Orthorhombic Hf2V2CN3 from first principles

This crystal was derived from Hf2Ti2CN3 (Pmm2; itself made from HfN by substitution) by replacing Ti by V.

Method
Structure relaxed by r2SCAN in our DFT code. Also run on that structure: the hybrid HSE06 (our DFT code). Relaxed separately: PBEsol (our DFT code).

Computing times, on virtual CPUs of a shared Intel Xeon server
Method | k-points | One run
r2SCAN (our DFT code) | 12×9×6 | 2.1 min on 4 CPUs
PBEsol (our DFT code) | 12×9×6 | 2.8 min on 2 CPUs
OFR2 (VASP) | 12×9×6 | not given
LAK (VASP) | 12×9×6 | not given
HSE06 (our DFT code) | 10×7×5 | 2.7 min on 8 CPUs
One run is the wall time to compute the 8-atom cell from scratch, at fixed geometry with those k-points, plus any analysis of its bands, orbitals and charges, which differs between methods.

A machine-learned potential finds that this structure, once disturbed, distorts and gains at least 22 meV per atom. r2SCAN tends to overstate a metal's moments. The formation energy's elemental references include diamond-cubic C. HSE06 tends to make a metal's bands too wide and its moments too large, so a GGA is often nearer to measurement. The density of states is a broadened average over interpolated bands, and can be 20% or more from the value at the Fermi level itself. Bulk Hf2V2CN3 was computed with parallel spins. At its relaxed geometry under PBEsol, the lower of two antiparallel starts ends within 15 meV per magnetic atom, so the true order is left open. That test may not hold for r2SCAN, which finds much larger moments.

Structure
The crystal is orthorhombic (Pmm2). Its primitive cell in extended XYZ format, in Å:
8
Lattice="3.0877 0 0 0 4.4684 0 0 0 6.173" pbc="T T T"
C 0 2.234 3.058
N 0 2.234 0.095
N 1.544 0 4.646
N 1.544 0 1.446
V 0 0 6.161
V 1.544 2.234 1.601
Hf 1.544 2.234 4.697
Hf 0 0 2.989

Properties
Property | Method and value
Formation energy (eV/atom) | r2SCAN gives −1.363, PBEsol gives −1.259
Spin moment per atom (μB) | r2SCAN gives 0.44, HSE06 gives 0.50, PBEsol gives 0.04
Volume per atom (Å³) | r2SCAN gives 10.65, PBEsol gives 10.21
Density of states at E_F (states/eV per atom) | r2SCAN gives 0.37, HSE06 gives 0.12, PBEsol gives 0.55

It has no band gap in r2SCAN, and the states at the Fermi level are mainly V d. It has none in HSE06 either.

Stability
At 0 K, PBEsol finds it unstable, with imaginary vibration at the zone centre (down to 86i cm⁻¹).